Relaxed structures: YbAl2Si2

Films of YbAl2Si2 with (11-20) faces were cut to different thicknesses. Each has the bulk's composition, and bare surfaces. The in-plane lattice was held at the bulk's, and all atoms relaxed.

The (11-20) surface of YbAl2Si2 (P-3m1), 4.1 Å film, relaxed in r2SCAN:
10
Lattice="6.7741 0 0 0 7.1662 0 0 0 15.0648" pbc="T T F"
Si 4.992 1.236 6.309
Si 1.782 5.93 6.309
Al 2.551 1.072 6.765
Yb 0 3.583 6.837
Al 4.223 6.094 6.765
Yb 0 0 8.228
Al 4.223 2.511 8.3
Al 2.551 4.655 8.3
Si 1.782 2.347 8.755
Si 4.992 4.819 8.755

The (11-20) surface of YbAl2Si2 (P-3m1), 4.1 Å film, relaxed in PBEsol:
10
Lattice="6.5984 0 0 0 7.1526 0 0 0 15.0648" pbc="T T F"
Si 4.899 1.239 6.294
Si 1.699 5.913 6.294
Al 2.452 1.082 6.746
Al 4.146 6.07 6.746
Yb 0 3.576 6.827
Yb 0 0 8.237
Al 4.146 2.494 8.319
Al 2.452 4.659 8.319
Si 1.699 2.337 8.771
Si 4.899 4.816 8.771

The (11-20) surface of YbAl2Si2 (P-3m1), 8.3 Å film, relaxed in r2SCAN:
20
Lattice="6.7741 0 0 0 7.1662 0 0 0 19.1944" pbc="T T F"
Si 4.956 1.276 6.335
Si 1.818 5.891 6.335
Yb 0 3.583 6.629
Al 2.552 1.051 6.71
Al 4.222 6.116 6.71
Yb 0 0 8.419
Al 4.305 2.365 8.52
Al 2.469 4.801 8.52
Si 1.723 2.415 8.603
Si 5.051 4.751 8.603
Si 5.051 1.168 10.591
Si 1.723 5.998 10.591
Al 2.469 1.218 10.675
Al 4.305 5.948 10.675
Yb 0 3.583 10.775
Al 4.222 2.533 12.485
Al 2.552 4.634 12.485
Yb 0 0 12.566
Si 1.818 2.308 12.859
Si 4.956 4.859 12.859

The (11-20) surface of YbAl2Si2 (P-3m1), 8.3 Å film, relaxed in PBEsol:
20
Lattice="6.5984 0 0 0 7.1526 0 0 0 19.1944" pbc="T T F"
Si 4.872 1.272 6.329
Si 1.727 5.88 6.329
Yb 0 3.576 6.62
Al 2.454 1.059 6.708
Al 4.145 6.094 6.708
Yb 0 0 8.432
Al 4.224 2.357 8.518
Al 2.374 4.795 8.518
Si 1.637 2.415 8.612
Si 4.962 4.738 8.612
Si 4.962 1.161 10.583
Si 1.637 5.991 10.583
Al 2.374 1.219 10.676
Al 4.224 5.934 10.676
Yb 0 3.576 10.762
Al 4.145 2.518 12.486
Al 2.454 4.635 12.486
Yb 0 0 12.574
Si 1.727 2.304 12.865
Si 4.872 4.848 12.865

The (11-20) surface of YbAl2Si2 (P-3m1), 12.4 Å film, relaxed in r2SCAN:
30
Lattice="6.7741 0 0 0 7.1662 0 0 0 23.3239" pbc="T T F"
Si 4.961 1.279 6.341
Si 1.813 5.888 6.341
Yb 0 3.583 6.6
Al 2.552 1.05 6.697
Al 4.222 6.116 6.697
Yb 0 0 8.439
Al 4.307 2.357 8.524
Al 2.467 4.809 8.524
Si 1.727 2.415 8.582
Si 5.047 4.751 8.582
Al 2.473 1.191 10.636
Si 5.032 1.193 10.617
Si 1.742 5.973 10.617
Al 4.301 5.976 10.636
Yb 0 3.583 10.662
Yb 0 0 12.662
Si 1.742 2.39 12.707
Al 4.301 2.393 12.688
Al 2.473 4.774 12.688
Si 5.032 4.776 12.707
Si 5.047 1.168 14.742
Si 1.727 5.999 14.742
Al 2.467 1.226 14.8
Al 4.307 5.94 14.8
Yb 0 3.583 14.885
Al 4.222 2.533 16.627
Al 2.552 4.633 16.627
Yb 0 0 16.724
Si 1.813 2.305 16.983
Si 4.961 4.862 16.983

The (11-20) surface of YbAl2Si2 (P-3m1), 12.4 Å film, relaxed in PBEsol:
30
Lattice="6.5984 0 0 0 7.1526 0 0 0 23.3239" pbc="T T F"
Si 4.875 1.276 6.343
Si 1.723 5.877 6.343
Yb 0 3.576 6.6
Al 2.453 1.057 6.7
Al 4.145 6.095 6.7
Yb 0 0 8.459
Al 4.229 2.351 8.528
Al 2.369 4.802 8.528
Si 1.642 2.415 8.594
Si 4.956 4.738 8.594
Al 2.38 1.19 10.639
Si 4.944 1.189 10.616
Si 1.654 5.964 10.616
Al 4.219 5.962 10.639
Yb 0 3.576 10.666
Yb 0 0 12.658
Si 1.654 2.387 12.708
Al 4.219 2.386 12.685
Al 2.38 4.767 12.685
Si 4.944 4.765 12.708
Si 4.956 1.162 14.73
Si 1.642 5.991 14.73
Al 2.369 1.226 14.796
Al 4.229 5.927 14.796
Yb 0 3.576 14.865
Al 4.145 2.519 16.624
Al 2.453 4.634 16.624
Yb 0 0 16.724
Si 1.723 2.3 16.981
Si 4.875 4.852 16.981

The (11-20) surface of YbAl2Si2 (P-3m1), 16.5 Å film, relaxed in r2SCAN:
40
Lattice="6.7741 0 0 0 7.1662 0 0 0 27.4535" pbc="T T F"
Si 4.961 1.279 6.342
Si 1.813 5.887 6.342
Yb 0 3.583 6.6
Al 2.552 1.05 6.696
Al 4.222 6.116 6.696
Yb 0 0 8.447
Al 4.31 2.355 8.527
Al 2.465 4.811 8.527
Si 1.729 2.415 8.582
Si 5.045 4.752 8.582
Al 2.475 1.184 10.633
Si 5.036 1.194 10.62
Si 1.738 5.972 10.62
Al 4.299 5.983 10.633
Yb 0 3.583 10.654
Yb 0 0 12.68
Si 1.743 2.39 12.691
Al 4.306 2.388 12.694
Al 2.468 4.779 12.694
Si 5.031 4.776 12.691
Al 2.468 1.195 14.76
Si 5.031 1.193 14.762
Yb 0 3.583 14.774
Si 1.743 5.973 14.762
Al 4.306 5.971 14.76
Yb 0 0 16.799
Si 1.738 2.389 16.833
Al 4.299 2.4 16.821
Al 2.475 4.767 16.821
Si 5.036 4.777 16.833
Al 2.465 1.228 18.926
Si 5.045 1.168 18.871
Al 4.31 5.938 18.926
Si 1.729 5.998 18.871
Yb 0 3.583 19.007
Al 4.222 2.533 20.758
Al 2.552 4.633 20.758
Yb 0 0 20.853
Si 1.813 2.304 21.112
Si 4.961 4.862 21.112

The (11-20) surface of YbAl2Si2 (P-3m1), 16.5 Å film, relaxed in PBEsol:
40
Lattice="6.5984 0 0 0 7.1526 0 0 0 27.4535" pbc="T T F"
Si 4.875 1.276 6.345
Si 1.723 5.876 6.345
Yb 0 3.576 6.609
Al 2.452 1.058 6.704
Al 4.146 6.095 6.704
Yb 0 0 8.47
Al 4.233 2.347 8.536
Al 2.365 4.806 8.536
Si 1.646 2.412 8.601
Si 4.952 4.741 8.601
Al 2.383 1.18 10.64
Si 4.952 1.189 10.626
Si 1.646 5.963 10.626
Al 4.215 5.972 10.64
Yb 0 3.576 10.663
Yb 0 0 12.685
Si 1.657 2.386 12.695
Al 4.225 2.382 12.695
Al 2.374 4.771 12.695
Si 4.941 4.767 12.695
Al 2.374 1.195 14.758
Si 4.941 1.19 14.759
Yb 0 3.576 14.769
Si 1.657 5.962 14.759
Al 4.225 5.958 14.758
Yb 0 0 16.79
Si 1.646 2.387 16.828
Al 4.215 2.396 16.813
Al 2.383 4.757 16.813
Si 4.952 4.766 16.828
Al 2.365 1.229 18.917
Si 4.952 1.164 18.853
Al 4.233 5.923 18.917
Si 1.646 5.988 18.853
Yb 0 3.576 18.984
Al 4.146 2.519 20.749
Al 2.452 4.634 20.749
Yb 0 0 20.844
Si 1.723 2.3 21.108
Si 4.875 4.853 21.108
